Relaxed structures: TlCoF6

In TlCoF6, every Tl atom was replaced by Sc or Ga. Each began in the structure of TlCoF6, and the atoms and the lattice relaxed within its symmetry.

TlCoF6 (R-3), spin-polarized, relaxed in PBEsol (GPAW):
{"group": "R-3", "cell": {"a": 5.144, "c": 14.2}, "sites": [["Co", "3b", 0, 0, 0.5], ["F", "18f", 0.0046, 0.6994, 0.5783], ["Tl", "3a", 0, 0, 0]]}

ScCoF6 (R-3), spin-polarized, relaxed in PBEsol (GPAW):
{"group": "R-3", "cell": {"a": 5.29, "c": 13.622}, "sites": [["Co", "3b", 0, 0, 0.5], ["F", "18f", 0.0092, 0.4131, 0.2481], ["Sc", "3a", 0, 0, 0]]}

GaCoF6 (R-3), spin-polarized, relaxed in PBEsol (GPAW):
{"group": "R-3", "cell": {"a": 4.964, "c": 13.317}, "sites": [["Co", "3b", 0, 0, 0.5], ["F", "18f", 0.0007, 0.3711, 0.2501], ["Ga", "3a", 0, 0, 0]]}

ScCoF6 (R-3), held on the lattice of TlCoF6, spin-polarized, relaxed in r2SCAN (VASP):
{"group": "R-3", "cell": {"a": 5.081, "c": 14.241}, "sites": [["Co", "3b", 0, 0, 0.5], ["F", "18f", 0.0105, 0.6186, 0.247], ["Sc", "3a", 0, 0, 0]]}

ScCoF6 (R-3), held on the lattice of TlCoF6, spin-polarized, relaxed in PBEsol (GPAW):
{"group": "R-3", "cell": {"a": 5.144, "c": 14.2}, "sites": [["Co", "3b", 0, 0, 0.5], ["F", "18f", 0.0084, 0.4018, 0.2477], ["Sc", "3a", 0, 0, 0]]}
